Relaxed structures: LaY2Al9

In LaY2Al9, every La atom was replaced by Ca or Sr. Each began in the structure of LaY2Al9, and the atoms and the lattice relaxed within its symmetry.

LaY2Al9 (R-3m), relaxed in PBEsol (our DFT code):
{"group": "R-3m", "cell": {"a": 5.58, "c": 26.23}, "sites": [["Al", "3b", 0, 0, 0.5], ["Al", "6c", 0, 0, 0.3356], ["Al", "18h", 0.0072, 0.5036, 0.9155], ["La", "3a", 0, 0, 0], ["Y", "6c", 0, 0, 0.1413]]}

LaY2Al9 (R-3m), relaxed in LDA (VASP):
{"group": "R-3m", "cell": {"a": 5.54, "c": 26.03}, "sites": [["Al", "3b", 0, 0, 0.5], ["Al", "6c", 0, 0, 0.3357], ["Al", "18h", 0.0075, 0.5037, 0.9154], ["La", "3a", 0, 0, 0], ["Y", "6c", 0, 0, 0.1413]]}

CaY2Al9 (R-3m), relaxed in LDA (VASP):
{"group": "R-3m", "cell": {"a": 5.529, "c": 25.951}, "sites": [["Al", "3b", 0, 0, 0.5], ["Al", "6c", 0, 0, 0.3357], ["Al", "18h", 0.0077, 0.5039, 0.9152], ["Ca", "3a", 0, 0, 0], ["Y", "6c", 0, 0, 0.1424]]}

SrY2Al9 (R-3m), relaxed in LDA (VASP):
{"group": "R-3m", "cell": {"a": 5.571, "c": 26.066}, "sites": [["Al", "3b", 0, 0, 0.5], ["Al", "6c", 0, 0, 0.3361], ["Al", "18h", 0.0081, 0.504, 0.9147], ["Sr", "3a", 0, 0, 0], ["Y", "6c", 0, 0, 0.1423]]}

SrY2Al9 (R-3m), relaxed in TM (VASP):
{"group": "R-3m", "cell": {"a": 5.605, "c": 26.19}, "sites": [["Al", "3b", 0, 0, 0.5], ["Al", "6c", 0, 0, 0.3359], ["Al", "18h", 0.0075, 0.5037, 0.9151], ["Sr", "3a", 0, 0, 0], ["Y", "6c", 0, 0, 0.1422]]}

SrY2Al9 (R-3m), held on the lattice of LaY2Al9, relaxed in r2SCAN (our DFT code):
{"group": "R-3m", "cell": {"a": 5.613, "c": 26.325}, "sites": [["Al", "3b", 0, 0, 0.5], ["Al", "6c", 0, 0, 0.336], ["Al", "18h", 0.0074, 0.5037, 0.9152], ["Sr", "3a", 0, 0, 0], ["Y", "6c", 0, 0, 0.1423]]}

SrY2Al9 (R-3m), held on the lattice of LaY2Al9, relaxed in PBEsol (our DFT code):
{"group": "R-3m", "cell": {"a": 5.58, "c": 26.23}, "sites": [["Al", "3b", 0, 0, 0.5], ["Al", "6c", 0, 0, 0.3359], ["Al", "18h", 0.0076, 0.5038, 0.9148], ["Sr", "3a", 0, 0, 0], ["Y", "6c", 0, 0, 0.1423]]}

SrY2Al9 (R-3m), held on the lattice of LaY2Al9, relaxed in LDA (VASP):
{"group": "R-3m", "cell": {"a": 5.539, "c": 26.032}, "sites": [["Al", "3b", 0, 0, 0.5], ["Al", "6c", 0, 0, 0.3359], ["Al", "18h", 0.0077, 0.5039, 0.9147], ["Sr", "3a", 0, 0, 0], ["Y", "6c", 0, 0, 0.1423]]}
